Computed properties of Ti2Fe3Cu (R-3m)

Ti2Fe3Cu was derived from Ti2Fe3Co (R-3m) by replacing Co by Cu.

How was it computed?
VASP relaxed the cell in PBEsol, with PBE PAW potentials (Ti_sv, Fe, Cu), a 500 eV cutoff, Gaussian smearing of 0.1 eV. A copy was also relaxed with the machine-learned potential PET-OMat-S.

Computing times, on virtual CPUs of a shared Intel Xeon server
Method | k-points | One run
PBEsol (VASP) | 10×10×10 | not given
mBEEF (VASP) | 10×10×10 | not given
r2SCAN (GPAW) | 10×10×10 | 6 min on 8 CPUs
PET-OMat-S | n/a | under 1 s on 1 CPU
PBEsol+DMFT (w2dynamics) | 12×12×12 | not given
One run is the wall time to compute the 6-atom cell from scratch, at fixed geometry with those k-points, plus any analysis of its bands, orbitals and charges, which differs between methods. DMFT's k-points and times are for primitive cells, which can have fewer atoms, and one run covers its bands and all the iterations of its loop.

Bulk Ti2Fe3Cu was computed with parallel spins. At its relaxed geometry under PBEsol, the lower of two antiparallel starts ends within 15 meV per magnetic atom, so the true order is left open.

Where are the atoms?
The crystal is trigonal (R-3m). Its primitive cell in POSCAR format:
Ti2Fe3Cu
1.0
0 2.6898 3.9296
-2.3294 -1.3449 3.9296
2.3294 -1.3449 3.9296
Ti Fe Cu
2 3 1
Direct
0.3786 0.3786 0.3786
0.6214 0.6214 0.6214
0 0 0.5
0.5 0 0
0 0.5 0
0 0 0

What is known of its stability?
At 0 K, PET-OMat-S finds no imaginary vibration in a supercell of 48 atoms.

What does the calculation predict?
Formation energy (eV/atom): PET-OMat-S gives −0.197
Volume per atom (Å³): PET-OMat-S gives 12.90
Bulk modulus (GPa): PET-OMat-S gives 154

Dynamical mean-field theory (PBEsol+DMFT in w2dynamics; U = 9.4 eV and J = 0.98 eV on Cu d; U = 6.6 eV and J = 0.82 eV on Fe d; U = 3.7 eV and J = 0.57 eV on Ti d) describes the paramagnet at 600 K. Such results depend on U and J. The paramagnet is a metal whose quasiparticles are damped, so its mass enhancement is rough. It has a mass enhancement of 2.0 and unscreened d moments of up to 0.8 μB.